Relaxed structures: GeBiSbTe4

In a sheet of GeBiSbTe4, every Te atom was replaced by S or Se. Each began in the structure of GeBiSbTe4, and the atoms and the in-plane lattice relaxed within its symmetry.

A sheet of GeBiSbS4, relaxed in HSE06 (VASP):
14
Lattice="3.8565 0 0 0 6.7846 0 0 0 22.6936" pbc="T T F"
S 0 6.653 6.226
S 1.928 3.489 6.326
Sb 1.928 5.627 7.573
Bi 0 2.286 7.907
S 0 4.446 9.581
S 1.928 1.196 9.711
Bi 1.928 3.356 11.369
Sb 0 0.017 11.748
S 0 2.171 12.986
S 1.928 5.751 13.1
Ge 0 4.547 15.45
Ge 1.928 1.131 15.473
S 1.928 3.445 16.574
S 0 6.771 16.59

A sheet of GeBiSbS4, relaxed in PBEsol (VASP):
14
Lattice="3.8492 0 0 0 6.6805 0 0 0 22.6936" pbc="T T F"
S 1.925 3.413 6.413
S 0 6.578 6.39
Sb 1.925 5.538 7.81
Bi 0 2.217 7.952
S 0 4.453 9.708
S 1.925 1.105 9.797
Bi 1.925 3.342 11.531
Sb 0 0.024 11.717
S 0 2.17 13.136
S 1.925 5.634 13.163
Ge 1.925 1.111 15.196
Ge 0 4.479 15.171
S 1.925 3.373 16.298
S 0 6.666 16.332

A sheet of GeBiSbS4, relaxed in r2SCAN (VASP):
14
Lattice="3.8745 0 0 0 6.7636 0 0 0 22.6936" pbc="T T F"
S 0 6.634 6.206
S 1.937 3.447 6.298
Sb 1.937 5.593 7.572
Bi 0 2.246 7.887
S 0 4.451 9.578
S 1.937 1.167 9.713
Bi 1.937 3.373 11.386
Sb 0 0.029 11.744
S 0 2.19 13.015
S 1.937 5.725 13.118
Ge 1.937 1.138 15.471
Ge 0 4.54 15.451
S 1.937 3.433 16.578
S 0 6.761 16.596

A sheet of GeBiSbSe4, relaxed in HSE06 (VASP):
14
Lattice="4.0056 0 0 0 6.9646 0 0 0 23.1995" pbc="T T F"
Se 2.003 3.526 6.345
Se 0 6.881 6.286
Sb 2.003 5.761 7.736
Bi 0 2.327 8.044
Se 0 4.646 9.803
Se 2.003 1.141 9.908
Bi 2.003 3.451 11.647
Sb 0 0.021 12.009
Se 0 2.283 13.387
Se 2.003 5.842 13.46
Ge 2.003 1.176 15.79
Ge 0 4.681 15.784
Se 0 0.005 17.034
Se 2.003 3.528 17.013

A sheet of GeBiSbSe4, relaxed in PBEsol (VASP):
14
Lattice="3.9959 0 0 0 6.9125 0 0 0 23.1995" pbc="T T F"
Se 1.998 3.505 6.429
Se 0 6.843 6.415
Sb 1.998 5.74 7.937
Bi 0 2.302 8.078
Se 0 4.648 9.909
Se 1.998 1.102 9.985
Bi 1.998 3.453 11.785
Sb 0 0.02 11.962
Se 0 2.274 13.495
Se 1.998 5.795 13.506
Ge 1.998 1.151 15.569
Ge 0 4.627 15.558
Se 1.998 3.476 16.798
Se 0 6.906 16.822

A sheet of GeBiSbSe4, relaxed in r2SCAN (VASP):
14
Lattice="4.0247 0 0 0 6.9778 0 0 0 23.1995" pbc="T T F"
Se 2.012 3.522 6.324
Se 0 6.895 6.265
Sb 2.012 5.771 7.733
Bi 0 2.32 8.024
Se 0 4.658 9.801
Se 2.012 1.138 9.906
Bi 2.012 3.476 11.665
Sb 0 0.03 11.993
Se 0 2.298 13.403
Se 2.012 5.854 13.466
Ge 2.012 1.174 15.803
Ge 0 4.686 15.793
Se 0 0.004 17.046
Se 2.012 3.529 17.023
